Relaxed structures: MgGa2O4

In MgGa2O4 at 1.5 GPa, every Ga atom was replaced by Al or In. Each began in the structure of MgGa2O4, and the atoms and the lattice relaxed at 1.5 GPa within its symmetry.

MgIn2O4 (Fd-3m), at 1.5 GPa, relaxed in PBEsol (VASP):
{"group": "Fd-3m", "origin": 2, "cell": {"a": 8.923}, "sites": [["In", "16c", 0, 0, 0], ["Mg", "8b", 0.125, 0.125, 0.625], ["O", "32e", 0.0057, 0.0057, 0.2443]]}
